Relaxed structures: ZrCo5

In ZrCo5, one Co atom in 20 (16-fold site) was replaced by Ni, Cu or Au. All runs used one cell of 24 atoms, in which the atoms and the lattice relaxed.

Ni substituting for Co (16-fold site) in ZrCo5 (F-43m), 1 in 20, spin-polarized, relaxed in r2SCAN (VASP):
{"group": "P-43m", "cell": {"a": 6.709}, "sites": [["Co", "3c", 0, 0.5, 0.5], ["Co", "4e", 0.3747, 0.3747, 0.6253], ["Co", "12i", 0.1253, 0.1253, 0.6258], ["Ni", "1a", 0, 0, 0], ["Zr", "4e", 0.2482, 0.2482, 0.2482]]}

Ni substituting for Co (16-fold site) in ZrCo5 (F-43m), 1 in 20, spin-polarized, relaxed in PBEsol (VASP):
{"group": "P-43m", "cell": {"a": 6.621}, "sites": [["Co", "3c", 0, 0.5, 0.5], ["Co", "4e", 0.3743, 0.3743, 0.6257], ["Co", "12i", 0.1263, 0.1263, 0.6259], ["Ni", "1a", 0, 0, 0], ["Zr", "4e", 0.2491, 0.2491, 0.2491]]}

Cu substituting for Co (16-fold site) in ZrCo5 (F-43m), 1 in 20, spin-polarized, relaxed in r2SCAN (VASP):
{"group": "P-43m", "cell": {"a": 6.72}, "sites": [["Co", "3c", 0, 0.5, 0.5], ["Co", "4e", 0.3753, 0.3753, 0.6247], ["Co", "12i", 0.1257, 0.1257, 0.6245], ["Cu", "1a", 0, 0, 0], ["Zr", "4e", 0.2502, 0.2502, 0.2502]]}

Cu substituting for Co (16-fold site) in ZrCo5 (F-43m), 1 in 20, spin-polarized, relaxed in PBEsol (VASP):
{"group": "P-43m", "cell": {"a": 6.626}, "sites": [["Co", "3c", 0, 0.5, 0.5], ["Co", "4e", 0.3745, 0.3745, 0.6255], ["Co", "12i", 0.1271, 0.1271, 0.6243], ["Cu", "1a", 0, 0, 0], ["Zr", "4e", 0.2502, 0.2502, 0.2502]]}

Au substituting for Co (16-fold site) in ZrCo5 (F-43m), 1 in 20, spin-polarized, relaxed in r2SCAN (VASP):
{"group": "P-43m", "cell": {"a": 6.752}, "sites": [["Au", "1a", 0, 0, 0], ["Co", "3c", 0, 0.5, 0.5], ["Co", "4e", 0.3754, 0.3754, 0.6246], ["Co", "12i", 0.1266, 0.1266, 0.6222], ["Zr", "4e", 0.2514, 0.2514, 0.2514]]}

Au substituting for Co (16-fold site) in ZrCo5 (F-43m), 1 in 20, spin-polarized, relaxed in PBEsol (VASP):
{"group": "P-43m", "cell": {"a": 6.656}, "sites": [["Au", "1a", 0, 0, 0], ["Co", "3c", 0, 0.5, 0.5], ["Co", "4e", 0.3748, 0.3748, 0.6252], ["Co", "12i", 0.1289, 0.1289, 0.6207], ["Zr", "4e", 0.2517, 0.2517, 0.2517]]}
